Relaxed structures: PdSe2

One point defect at a time was put into PdSe2: Se vacancy; Pd vacancy; Se interstitial. The perfect cell has 24 atoms. Its lattice was held, and the atoms relaxed.

A neutral Se interstitial in PdSe2 (Pa-3), 24-atom cell, relaxed in PBEsol (GPAW):
25
Lattice="0 -6.1552 -6.1552 -6.1552 6.1552 0 6.1552 0 -6.1552" pbc="T T T"
Pd 3.162 -3.023 -12.169
Se 0.849 0.844 -10.059
Se 2.278 -2.434 -9.971
Pd 3.059 -0.217 -9.247
Se 3.8 -3.78 -8.627
Se -0.804 -0.106 -8.488
Pd 0.349 -2.177 -8.348
Se 2.135 -0.971 -7.038
Se 0.914 2.348 -6.984
Se -3.702 -0.757 -6.889
Se 0.811 -3.945 -6.752
Pd 3.111 -3.146 -6.279
Pd -6.08 -0.065 -6.154
Pd -0.008 0.069 -6.106
Se -0.707 3.801 -5.881
Se -0.617 -2.382 -5.432
Se -2.356 0.689 -5.396
Se 3.907 0.714 -5.361
Se -3.616 3.858 -3.911
Se 0.739 0.735 -3.822
Se -1.217 2.772 -3.563
Pd 0.127 -3.018 -3.147
Pd 3.008 0.022 -3.127
Se -0.6 -0.756 -2.447
Se -2.387 1.693 -1.76
